Relaxed structures: LaIrCoSi2

In LaIrCoSi2, every La atom was replaced by Ce or Pr. Each began in the structure of LaIrCoSi2, and the atoms and the lattice relaxed within its symmetry.

LaIrCoSi2 (I-4m2), relaxed in PBEsol (VASP):
{"group": "I-4m2", "cell": {"a": 4.013, "c": 10.243}, "sites": [["Co", "2c", 0, 0.5, 0.25], ["Ir", "2d", 0, 0.5, 0.75], ["La", "2a", 0, 0, 0], ["Si", "4e", 0, 0, 0.3698]]}

LaIrCoSi2 (I-4m2), relaxed in LDA (GPAW):
{"group": "I-4m2", "cell": {"a": 3.99, "c": 10.184}, "sites": [["Co", "2c", 0, 0.5, 0.25], ["Ir", "2d", 0, 0.5, 0.75], ["La", "2a", 0, 0, 0], ["Si", "4e", 0, 0, 0.3694]]}

LaIrCoSi2 (I-4m2), relaxed in rMS-RPBEl (VASP):
{"group": "I-4m2", "cell": {"a": 4.032, "c": 10.285}, "sites": [["Co", "2c", 0, 0.5, 0.25], ["Ir", "2d", 0, 0.5, 0.75], ["La", "2a", 0, 0, 0], ["Si", "4e", 0, 0, 0.3698]]}

CeIrCoSi2 (I-4m2), relaxed in LDA (GPAW):
{"group": "I-4m2", "cell": {"a": 3.943, "c": 9.927}, "sites": [["Ce", "2a", 0, 0, 0], ["Co", "2c", 0, 0.5, 0.25], ["Ir", "2d", 0, 0.5, 0.75], ["Si", "4e", 0, 0, 0.3756]]}

CeIrCoSi2 (I-4m2), relaxed in rMS-RPBEl (VASP):
{"group": "I-4m2", "cell": {"a": 3.977, "c": 9.994}, "sites": [["Ce", "2a", 0, 0, 0], ["Co", "2c", 0, 0.5, 0.25], ["Ir", "2d", 0, 0.5, 0.75], ["Si", "4e", 0, 0, 0.3763]]}
